Computed properties of ZnTa2N4 (Fd-3m)

The starting structure is a calculated one from the Alexandria database (agm005935773).

How was it computed?
The geometry is from r2SCAN (our DFT code, 500 eV cutoff) under symmetry constraints. Values from the hybrid HSE06 (our DFT code) and PBEsol (our DFT code) follow a separate relaxation.

Computing times, on virtual CPUs of a shared AMD EPYC server
Method | k-points | One run
r2SCAN (our DFT code) | 5×5×5 | 16 s on 1 CPU
r2SCAN (VASP) | 5×5×5 | not given
PBEsol (our DFT code) | 5×5×5 | 11 s on 1 CPU
r2SCAN+D3(BJ)-ATM (our DFT code) | 5×5×5 | 9.5 s on 1 CPU
v2-sregTM (VASP) | 5×5×5 | not given
HSE06 (our DFT code) | 3×3×3 | 37 s on 1 CPU
HISS (our DFT code) | 3×3×3 | 46 s on 1 CPU
HSE06 (VASP) | 3×3×3 | not given
One run is the wall time to compute the 14-atom cell from scratch, at fixed geometry with those k-points, plus any analysis of its bands, orbitals and charges, which differs between methods. Semilocal runs correct the energies, forces and stresses of HSE06 (our DFT code), HISS (our DFT code) and HSE06 (VASP) for a coarse k-mesh, and a single run's time leaves them out.

The HSE06 k-mesh is coarse, which can put its gap about 0.1 eV off.

Where are the atoms?
The crystal is cubic (Fd-3m). Its primitive cell in extended XYZ format, in Å:
14
Lattice="0 4.3642 4.3642 4.3642 0 4.3642 4.3642 4.3642 0" pbc="T T T"
N 7.732 7.732 7.732
N 3.178 3.178 3.178
N 3.178 5.55 5.55
N 7.732 5.36 5.36
N 5.36 5.36 7.732
N 5.55 5.55 3.178
N 5.55 3.178 5.55
N 5.36 7.732 5.36
Zn 6.546 6.546 6.546
Zn 4.364 4.364 4.364
Ta 1.091 1.091 1.091
Ta 1.091 3.273 3.273
Ta 3.273 3.273 1.091
Ta 3.273 1.091 3.273

Ta has 6 N at 2.09 Å; Zn has 4 N at 2.05 Å.

What is known of its stability?
At 0 K, r2SCAN finds it unstable, with imaginary vibration at the zone centre (down to 154i cm⁻¹).

What does the calculation predict?
Property | r2SCAN | HSE06 | PBEsol
Band gap (eV) | 0.56 | 1.16 | 0.21
Formation energy (eV/atom) | −0.990 | −0.877 | −0.886
Volume per atom (Å³) | 11.87 | 11.88 | 11.73
Bulk modulus (GPa) | n/a | n/a | 221
Harmonic-mean electron mass (m_e) | 0.219 | 0.249 | n/a
Harmonic-mean hole mass (m_e) | 0.33 | 0.38 | n/a

In r2SCAN the gap is direct; the valence edge is mainly N p; the conduction edge is mainly Ta d. The hybrid HISS in our DFT code disagrees on the band gap, giving 1.66 eV. Local-orbital LDA in the program SIESTA disagrees on the formation energy, giving −1.362 eV/atom.